Relaxed structures: FeVO4

Shear strain was applied to FeVO4 between [001] and [010]. The strain is the decrease of the right angle between them, in hundredths of a radian. Only the atoms relaxed in the strained cells.

FeVO4 (Cmcm), spin-polarized, not the ground state, relaxed in r2SCAN (VASP):
{"group": "Cmcm", "cell": {"a": 5.627, "b": 8.252, "c": 6.126}, "sites": [["Fe", "4b", 0, 0.5, 0], ["O", "8f", 0, 0.2629, 0.0317], ["O", "8g", 0.2377, 0.4782, 0.75], ["V", "4c", 0, 0.1419, 0.25]]}

FeVO4 (Cmcm), +0.75% shear strain between [001] and [010], spin-polarized, not the ground state, relaxed in r2SCAN (VASP):
{"group": "C2/m", "cell": {"a": 8.253, "b": 5.626, "c": 6.126, "beta": 90.43}, "sites": [["Fe", "2b", 0, 0.5, 0], ["Fe", "2d", 0, 0.5, 0.5], ["O", "4i", 0.2367, 0.5, 0.0317], ["O", "4i", 0.2375, 0.5, 0.4682], ["O", "8j", 0.0218, 0.2623, 0.7496], ["V", "4i", 0.142, 0, 0.7493]]}

FeVO4 (Cmcm), +0.75% shear strain between [001] and [010], spin-polarized, not the ground state, relaxed in PBE (GPAW):
{"group": "C2/m", "cell": {"a": 8.402, "b": 5.681, "c": 6.235, "beta": 90.43}, "sites": [["Fe", "2b", 0, 0.5, 0], ["Fe", "2d", 0, 0.5, 0.5], ["O", "4i", 0.2346, 0.5, 0.0356], ["O", "4i", 0.2355, 0.5, 0.4645], ["O", "8j", 0.025, 0.2618, 0.7495], ["V", "4i", 0.1446, 0, 0.7492]]}

FeVO4 (Cmcm), +1.5% shear strain between [001] and [010], spin-polarized, not the ground state, relaxed in r2SCAN (VASP):
{"group": "C2/m", "cell": {"a": 8.253, "b": 5.626, "c": 6.126, "beta": 90.86}, "sites": [["Fe", "2b", 0, 0.5, 0], ["Fe", "2d", 0, 0.5, 0.5], ["O", "4i", 0.2363, 0.5, 0.0316], ["O", "4i", 0.2379, 0.5, 0.4681], ["O", "8j", 0.0218, 0.2623, 0.7492], ["V", "4i", 0.142, 0, 0.7486]]}

FeVO4 (Cmcm), +1.5% shear strain between [001] and [010], spin-polarized, not the ground state, relaxed in PBE (GPAW):
{"group": "C2/m", "cell": {"a": 8.402, "b": 5.681, "c": 6.236, "beta": 90.86}, "sites": [["Fe", "2b", 0, 0.5, 0], ["Fe", "2d", 0, 0.5, 0.5], ["O", "4i", 0.2341, 0.5, 0.0356], ["O", "4i", 0.236, 0.5, 0.4646], ["O", "8j", 0.025, 0.2618, 0.749], ["V", "4i", 0.1446, 0, 0.7483]]}

FeVO4 (Cmcm), +2.25% shear strain between [001] and [010], spin-polarized, not the ground state, relaxed in r2SCAN (VASP):
{"group": "C2/m", "cell": {"a": 8.254, "b": 5.626, "c": 6.127, "beta": 91.29}, "sites": [["Fe", "2b", 0, 0.5, 0], ["Fe", "2d", 0, 0.5, 0.5], ["O", "4i", 0.2359, 0.5, 0.0315], ["O", "4i", 0.2383, 0.5, 0.468], ["O", "8j", 0.0218, 0.2623, 0.7488], ["V", "4i", 0.1419, 0, 0.7479]]}

FeVO4 (Cmcm), +2.25% shear strain between [001] and [010], spin-polarized, not the ground state, relaxed in PBE (GPAW):
{"group": "C2/m", "cell": {"a": 8.403, "b": 5.681, "c": 6.236, "beta": 91.29}, "sites": [["Fe", "2b", 0, 0.5, 0], ["Fe", "2d", 0, 0.5, 0.5], ["O", "4i", 0.2337, 0.5, 0.0357], ["O", "4i", 0.2365, 0.5, 0.4647], ["O", "8j", 0.0249, 0.2618, 0.7485], ["V", "4i", 0.1445, 0, 0.7475]]}
